Relaxed structures: Zr2PtNi

Biaxial strain was applied to Zr2PtNi in the (001) plane. Positive strain is tensile. Indices refer to the conventional cell of the ordered crystal (Amm2). The atoms and the rest of the lattice relaxed, so that the only stress is the imposed one.

Zr2PtNi (Amm2), -1.5% biaxial strain in the (001) plane, relaxed in PBEsol (VASP):
{"group": "Amm2", "cell": {"a": 4.074, "b": 3.319, "c": 10.23}, "sites": [["Ni", "2b", 0.5, 0, 0.0903], ["Pt", "2a", 0, 0, 0.9163], ["Zr", "2a", 0, 0, 0.6388], ["Zr", "2b", 0.5, 0, 0.3546]]}

Zr2PtNi (Amm2), -0.75% biaxial strain in the (001) plane, relaxed in PBEsol (VASP):
{"group": "Amm2", "cell": {"a": 4.105, "b": 3.345, "c": 10.154}, "sites": [["Ni", "2b", 0.5, 0, 0.09], ["Pt", "2a", 0, 0, 0.916], ["Zr", "2a", 0, 0, 0.6388], ["Zr", "2b", 0.5, 0, 0.3552]]}

Zr2PtNi (Amm2), +0.75% biaxial strain in the (001) plane, relaxed in PBEsol (VASP):
{"group": "Amm2", "cell": {"a": 4.167, "b": 3.395, "c": 10.007}, "sites": [["Ni", "2b", 0.5, 0, 0.0893], ["Pt", "2a", 0, 0, 0.9158], ["Zr", "2a", 0, 0, 0.6389], ["Zr", "2b", 0.5, 0, 0.356]]}

Zr2PtNi (Amm2), +1.5% biaxial strain in the (001) plane, relaxed in PBEsol (VASP):
{"group": "Amm2", "cell": {"a": 4.198, "b": 3.421, "c": 9.929}, "sites": [["Ni", "2b", 0.5, 0, 0.0888], ["Pt", "2a", 0, 0, 0.9161], ["Zr", "2a", 0, 0, 0.6389], ["Zr", "2b", 0.5, 0, 0.3562]]}

Zr2PtNi (Amm2), +1.5% biaxial strain in the (001) plane, other dimensions held, relaxed in PBEsol (VASP):
{"group": "Amm2", "cell": {"a": 4.198, "b": 3.421, "c": 10.081}, "sites": [["Ni", "2b", 0.5, 0, 0.0891], ["Pt", "2a", 0, 0, 0.9159], ["Zr", "2a", 0, 0, 0.6385], ["Zr", "2b", 0.5, 0, 0.3565]]}
